Relaxed structures: Ag2HgSiSTe3

In Ag2HgSiSTe3, every S atom was replaced by O or Se. Each began in the structure of Ag2HgSiSTe3, and the atoms and the lattice relaxed within its symmetry.

Ag2HgSiSTe3 (Cm), relaxed in LDA (SIESTA):
{"group": "Cm", "cell": {"a": 8.483, "b": 8.633, "c": 7.247, "beta": 124.85}, "sites": [["Ag", "4b", 0.0222, 0.2156, 0.9935], ["Hg", "2a", 0.4698, 0, 0.5211], ["S", "2a", 0.3667, 0.5, 0.7352], ["Si", "2a", 0.4856, 0.5, 0.5424], ["Te", "2a", 0.3529, 0, 0.8118], ["Te", "4b", 0.4028, 0.2725, 0.2801]]}

Ag2HgSiOTe3 (Cm), relaxed in PBEsol (VASP):
{"group": "Cm", "cell": {"a": 9.24, "b": 8.519, "c": 7.0, "beta": 127.32}, "sites": [["Ag", "4b", 0.0278, 0.216, 0.0062], ["Hg", "2a", 0.3916, 0, 0.4557], ["O", "2a", 0.4489, 0.5, 0.763], ["Si", "2a", 0.0004, 0, 0.5819], ["Te", "2a", 0.3477, 0, 0.8113], ["Te", "4b", 0.3903, 0.2829, 0.2668]]}

Ag2HgSiOTe3 (Cm), relaxed in r2SCAN (VASP):
{"group": "Cm", "cell": {"a": 9.294, "b": 8.588, "c": 7.135, "beta": 127.25}, "sites": [["Ag", "4b", 0.4772, 0.2877, 0.9965], ["Hg", "2a", 0.099, 0.5, 0.5336], ["O", "2a", 0.0486, 0, 0.2448], ["Si", "2a", 0.4993, 0.5, 0.4225], ["Te", "2a", 0.1543, 0.5, 0.1933], ["Te", "4b", 0.1097, 0.2178, 0.7275]]}

Ag2HgSiSeTe3 (Cm), relaxed in PBEsol (VASP):
{"group": "Cm", "cell": {"a": 8.742, "b": 8.763, "c": 7.431, "beta": 125.25}, "sites": [["Ag", "4b", 0.0173, 0.2323, 0.0094], ["Hg", "2a", 0.4758, 0, 0.5121], ["Se", "2a", 0.3806, 0.5, 0.7476], ["Si", "2a", 0.4951, 0.5, 0.5371], ["Te", "2a", 0.3532, 0, 0.791], ["Te", "4b", 0.3929, 0.2743, 0.2757]]}

Ag2HgSiSeTe3 (Cm), relaxed in LDA (SIESTA):
{"group": "Cm", "cell": {"a": 8.621, "b": 8.705, "c": 7.393, "beta": 124.83}, "sites": [["Ag", "4b", 0.0202, 0.2293, 0.0061], ["Hg", "2a", 0.4776, 0, 0.5206], ["Se", "2a", 0.3717, 0.5, 0.7434], ["Si", "2a", 0.4905, 0.5, 0.5321], ["Te", "2a", 0.3512, 0, 0.7954], ["Te", "4b", 0.3968, 0.2711, 0.2771]]}
